Relaxed structures: WMo3Se6Te2

In WMo3Se6Te2, every Mo atom was replaced by V or Ta. Each began in the structure of WMo3Se6Te2, and the atoms and the lattice relaxed within its symmetry.

WV3Se6Te2 (P3m1), held on the lattice of WMo3Se6Te2, spin-polarized, relaxed in rev-vdW-DF2 (VASP):
{"group": "P3m1", "cell": {"a": 3.359, "c": 26.621}, "sites": [["Se", "1a", 0, 0, 0.312], ["Se", "1a", 0, 0, 0.8078], ["Se", "1b", "1/3", "2/3", 0.066], ["Se", "1b", "1/3", "2/3", 0.1914], ["Se", "1b", "1/3", "2/3", 0.5688], ["Se", "1b", "1/3", "2/3", 0.688], ["Te", "1a", 0, 0, 0.4397], ["Te", "1a", 0, 0, 0.9353], ["V", "1a", 0, 0, 0.6285], ["V", "1b", "1/3", "2/3", 0.3691], ["V", "1b", "1/3", "2/3", 0.8648], ["W", "1a", 0, 0, 0.1287]]}
